Crystal record: MnGeF4 (C2/c)

The starting structure is a calculated one from the Alexandria database (agm005754254).

How was it computed?
Structure relaxed by PBEsol in our DFT code. Also run on that structure: the hybrid HSE06 (our DFT code) and local-orbital PBEsol+U (SIESTA; U = 5 eV on Cu 3d, U = 4.5 eV on Mn 3d).

Computing times, on virtual CPUs of a shared AMD EPYC server
Method | k-points | One run
PBEsol (our DFT code) | 5×5×7 | 77 s on 1 CPU
PBEsol+U (SIESTA) | 5×5×7 | not given
r2SCAN (VASP) | 5×5×7 | not given
PBE0 (our DFT code) | 3×3×4 | 74 s on 2 CPUs
HSE06 (our DFT code) | 3×3×4 | 71 s on 2 CPUs
HSE06+BSE (VASP) | 5×5×6 | not given
PBEsol+DMFT (w2dynamics) | 8×8×8 | not given
One run is the wall time to compute the 12-atom cell from scratch, at fixed geometry with those k-points, plus any analysis of its bands, orbitals and charges, which differs between methods. Semilocal runs correct the energies, forces and stresses of HSE06 (our DFT code) for a coarse k-mesh, and a single run's time leaves them out. The time of a method with +BSE in its name includes its semilocal bands and screening, but not the run whose gap it borrows. DMFT's k-points and times are for primitive cells, which can have fewer atoms, and one run covers its bands and all the iterations of its loop.

A machine-learned potential finds that this structure, once disturbed, distorts and gains at least 31 meV per atom. The formation energy's elemental references include antiferromagnetic fcc Mn. The HSE06 k-mesh is coarse, which can put its gap about 0.1 eV off. Bulk MnGeF4 was computed with parallel spins. At its relaxed geometry under PBEsol, the lower of two antiparallel starts ends within 15 meV per magnetic atom, so the true order is left open.

Where are the atoms?
data_MnGeF4
_symmetry_space_group_name_H-M 'C2/c'
_symmetry_Int_Tables_number 15
_cell_length_a 7.183
_cell_length_b 11.047
_cell_length_c 5.28
_cell_angle_alpha 90
_cell_angle_beta 130.47
_cell_angle_gamma 90
loop_
_atom_site_label
_atom_site_fract_x
_atom_site_fract_y
_atom_site_fract_z
F1 0.1474 0.2161 0.6276
F2 0.2342 0.0315 0.2461
Mn1 0 0.0866 0.75
Ge1 0 0.3522 0.25

What is known of its stability?
At 0 K, PBEsol finds it unstable, with imaginary vibration at the zone centre (down to 122i cm⁻¹).

What does the calculation predict?
Property | Method and value
Band gap (eV) | PBEsol gives 1.98, HSE06 gives 4.35, PBEsol+U gives 3.18
Formation energy (eV/atom) | PBEsol gives −2.086
Spin moment per atom (μB) | PBEsol gives 0.83, HSE06 gives 0.83, PBEsol+U gives 0.83
Volume per atom (Å³) | PBEsol gives 13.28
Harmonic-mean electron mass (m_e) | PBEsol gives 1.289, HSE06 gives 1.264

In PBEsol the valence edge is mainly Mn d and F p. Dynamical mean-field theory (PBEsol+DMFT in w2dynamics; U = 6.8 eV and J = 0.76 eV on Mn d; a static U of 12 eV on F p) describes the paramagnet at 600 K. Such results depend on U and J, and a gap is typically 0.6 eV off. The paramagnet is an insulator, whose states are 47% Mn d just below the gap and 0% just above. It has a gap of about 5.0 eV and unscreened d moments of up to 4.9 μB. Excitons were added by the Bethe-Salpeter equation (HSE06+BSE, in VASP), on r2SCAN bands moved rigidly to the gap of HSE06. In tests, such excitons' binding energies lay 10 to 90% above those of published calculations. The ions are held still. In a polar crystal their screening weakens the real binding, at times severalfold if it is well under 1 eV. In a magnet the binding energy is rough, and excitons that flip a spin are left out. The equation's k-mesh and limited bands can put its refractive index 5% off, or 10% near the absorption edge. HSE06's gap is often 1 to 3 eV too narrow in a wide-gap crystal, and about 1 eV in a thin film, which puts the excitons too low by as much, and an index up to 15% too high. In HSE06+BSE, the lowest direct exciton's binding energy is 1.11 eV, the lowest bright exciton's energy is 3.60 eV and the mean refractive index at 589 nm is 1.76. The binding energy counts from the smallest direct gap, and that exciton is dark or weak.